Relaxed structures: HfSn3C4

One point defect at a time was put into HfSn3C4: Sn vacancy; O interstitial. The perfect cell has 32 atoms. Its lattice was held, and the atoms relaxed.

A neutral Sn vacancy in HfSn3C4 (P-43m), 32-atom cell, spin-polarized, relaxed in PBE (GPAW):
{"group": "I-42m", "cell": {"a": 10.161, "c": 10.161}, "sites": [["C", "8i", 0.1276, 0.1276, 0.3806], ["C", "8i", 0.1379, 0.1379, 0.8586], ["C", "16j", 0.124, 0.3745, 0.1234], ["Hf", "8i", 0.2474, 0.2474, 0.0024], ["Sn", "2b", 0, 0, 0.5], ["Sn", "4c", 0, 0.5, 0], ["Sn", "16j", 0.0027, 0.2508, 0.2532]]}

A neutral O interstitial in HfSn3C4 (P-43m), 32-atom cell, relaxed in PBE (GPAW):
33
Lattice="-5.0805 5.0805 5.0805 5.0805 -5.0805 5.0805 5.0805 5.0805 5.0805" pbc="T T T"
Hf -1.188 1.255 1.285
C 2.541 -0.034 2.574
C 0.033 2.535 2.571
Sn 3.809 -1.308 3.848
Sn -1.27 3.777 3.827
Sn 3.811 3.793 3.844
Sn 1.284 1.243 3.854
C 5.042 -0.022 5.144
C 2.555 2.522 5.136
C -5.047 5.049 5.086
C -0.063 5.077 5.087
C 0.085 -0.032 5.204
Sn 1.171 3.763 6.324
Sn 1.347 -1.334 6.437
Sn 6.364 -1.268 6.385
Hf 3.815 1.256 6.399
Sn 6.364 3.767 6.378
Hf -1.286 6.292 6.409
C 2.228 5.306 7.396
C 2.583 -0.017 7.643
C -0.038 2.476 7.642
C -0.063 7.614 7.624
C 5.166 2.417 7.653
O 3.544 4.896 7.805
Sn 1.283 1.235 8.889
Sn 1.171 6.378 8.939
Sn 6.427 1.184 8.955
Sn 4.128 3.519 9.182
C 2.535 2.49 10.211
C 7.654 2.504 10.197
C 2.555 7.565 10.18
Hf 3.815 6.303 11.445
C 2.583 5.058 12.718
